Fe2Pb (P-3m1)

Fe2Pb was modelled from Fe2Si (P-3m1) by replacing Si by Pb.

How was it computed?
We optimised the atoms and lattice with plane-wave PBEsol in VASP, keeping the symmetry. We then ran TASK (VASP) on the result. For comparison we relaxed it with the machine-learned potential PET-OMat-S and r2SCAN (VASP).

Computing times, on virtual CPUs of a shared AMD EPYC server
Method | k-points | One run
PBEsol (VASP) | 12×12×8 | not given
r2SCAN (VASP) | 12×12×8 | not given
TASK (VASP) | 12×12×8 | not given
PET-OMat-S | n/a | under 1 s on 1 CPU
PBEsol+DMFT (w2dynamics) | 12×12×8 | 19 min on 8 CPUs
One run is the wall time to compute the 6-atom cell from scratch, at fixed geometry with those k-points, plus any analysis of its bands, orbitals and charges, which differs between methods. DMFT's k-points and times are for primitive cells, which can have fewer atoms, and one run covers its bands and all the iterations of its loop.

A machine-learned potential finds that this structure, once disturbed, distorts and gains at least 144 meV per atom. TASK is a meta-GGA for band gaps, whose exchange depends strongly on the kinetic energy density, with LDA correlation. The density of states is a broadened average over interpolated bands, and can be 20% or more from the value at the Fermi level itself. The spins were started parallel, and another order may lie lower.

Where are the atoms?
data_Fe2Pb
_symmetry_space_group_name_H-M 'P-3m1'
_symmetry_Int_Tables_number 164
_cell_length_a 4.402
_cell_length_b 4.402
_cell_length_c 5.388
_cell_angle_alpha 90
_cell_angle_beta 90
_cell_angle_gamma 120
loop_
_atom_site_label
_atom_site_fract_x
_atom_site_fract_y
_atom_site_fract_z
Pb1 0.6667 0.3333 0.296
Fe1 0 0 0
Fe2 0 0 0.5
Fe3 0.3333 0.6667 0.1887

What does the calculation predict?
Property | PBEsol | PET-OMat-S | r2SCAN | TASK
Formation energy (eV/atom) | 0.529 | 0.534 | 0.533 | n/a
Spin moment per atom (μB) | 1.52 | n/a | 1.81 | 1.82
Volume per atom (Å³) | 15.07 | 16.08 | 16.31 | n/a
Bulk modulus (GPa) | n/a | 95 | n/a | n/a
Density of states at E_F (states/eV per atom) | 0.96 | n/a | 0.64 | 0.80

It has no band gap in PBEsol, and the states at the Fermi level are mainly Fe d. Dynamical mean-field theory (PBEsol+DMFT in w2dynamics; U = 6.6 eV and J = 0.82 eV on Fe d) describes the paramagnet at 600 K. Such results depend on U and J. The paramagnet is a metal whose quasiparticles are damped, so its mass enhancement is rough. It has a mass enhancement of 3.7 and unscreened d moments of up to 2.5 μB.

What is known of its stability?
At 0 K, PET-OMat-S finds it unstable, with imaginary vibration in a supercell of 48 atoms (down to 42i cm⁻¹). In PBEsol it is unstable against its elements.